Cubic KTe2O6 from first principles

KTe2O6 was derived from CsSe2O6 (R-3m; itself made from CsTe2O6 by substitution) by replacing Se by Te, then replacing Cs by K.

Structure relaxed by PBE in our DFT code. Relaxed separately: the machine-learned potential MACE-MPA-0, r2SCAN (our DFT code) and PBEsol (VASP).

Computing times, on virtual CPUs of a shared Intel Xeon (Granite Rapids) server
Method | k-points | One run
PBE (our DFT code) | 5×5×5 | 46 s on 1 CPU
PBEsol (VASP) | 5×5×5 | not given
r2SCAN (our DFT code) | 5×5×5 | 36 s on 1 CPU
MACE-MPA-0 | n/a | under 1 s on 1 CPU
One run is the wall time to compute the 18-atom cell from scratch, at fixed geometry with those k-points, plus any analysis of its bands, orbitals and charges, which differs between methods.

The density of states is a broadened average over interpolated bands, and can be 20% or more from the value at the Fermi level itself. PBE: This metal's shear constants change too much with the k-mesh or smearing to give.

The crystal is cubic, Fd-3m (No. 227, origin choice 1), with a = 10.504 Å. Its sites are O 48f (0, 0, 0.1957); Te 16c (0.1250, 0.1250, 0.1250); K 8b (0, 0, 1/2).

Property | PBE | MACE-MPA-0 | r2SCAN | PBEsol
Formation energy (eV/atom) | −1.113 | −1.345 | −1.235 | −1.270
Volume per atom (Å³) | 16.10 | 16.08 | 15.54 | 15.63
Bulk modulus (GPa) | 99 | 97 | n/a | n/a
Density of states within 0.4 eV of E_F (states/eV per atom) | 0.08 | n/a | 0.06 | 0.07
Highest phonon at Γ (cm⁻¹) | 549 | 509 | 600 | n/a

It has no band gap in PBE, and the states at the Fermi level are mainly O p and Te s.

At 0 K, PBE finds a vibration that is very soft or unstable.